Pd5AuCu4 (Amm2)

This crystal was derived from Au3Cu2 (I4/mmm) by replacing 83.3% of the Au by Pd in an ordered pattern.

The geometry is from r2SCAN (500 eV cutoff) under symmetry constraints. Values from the hybrid HSE06, PBEsol and the machine-learned potential SevenNet-0 follow a separate relaxation.

Computing times, on virtual CPUs of a shared AMD EPYC server
Method | k-points | One run
r2SCAN | 8×8×8 | 5.1 min on 1 CPU
PBEsol | 8×8×8 | 3 min on 1 CPU
r2SCAN+D3(BJ) | 8×8×8 | 2.7 min on 1 CPU
HSE06 | 8×8×8 | 1.8 min on 16 CPUs
SevenNet-0 | n/a | under 1 s on 1 CPU
One run is the wall time to compute the 10-atom cell from scratch, at fixed geometry with those k-points, plus any analysis of its bands, orbitals and charges, which differs between methods.

HSE06 tends to make a metal's bands too wide and its moments too large, so a GGA is often nearer to measurement. The density of states is a broadened average over interpolated bands, and can be 20% or more from the value at the Fermi level itself.

The crystal is orthorhombic (Amm2). Its primitive cell in POSCAR format:
Pd5AuCu4
1.0
-2.8044 2.8044 0
-2.8055 -2.8055 0
1.4028 1.4028 8.7864
Cu Pd Au
4 5 1
Direct
0 0.4049 0.8097
0.5 0.9049 0.8097
0.5 0.0963 0.1926
0 0.5963 0.1927
0 0.0008 0.0016
0.5 0.5006 0.0012
0 0.1917 0.3833
0.5 0.6919 0.3839
0.5 0.3069 0.6138
0 0.8057 0.6114

At 0 K, PBEsol finds no imaginary vibration at the zone centre.

Property | r2SCAN | HSE06 | PBEsol | SevenNet-0
Formation energy (eV/atom) | −0.123 | −0.189 | −0.104 | −0.102
Volume per atom (Å³) | 13.83 | 14.05 | 13.54 | 14.35
Bulk modulus (GPa) | 173 | n/a | 187 | 157
Density of states within 0.4 eV of E_F (states/eV per atom) | 0.78 | 0.39 | 0.89 | n/a
Shear modulus (GPa) | 45 | n/a | 53 | 29
Debye temperature from elasticity (K) | 274 | n/a | 295 | 222

It has no band gap in r2SCAN, and the states at the Fermi level are mainly Pd d and Cu d. It has none in HSE06 either.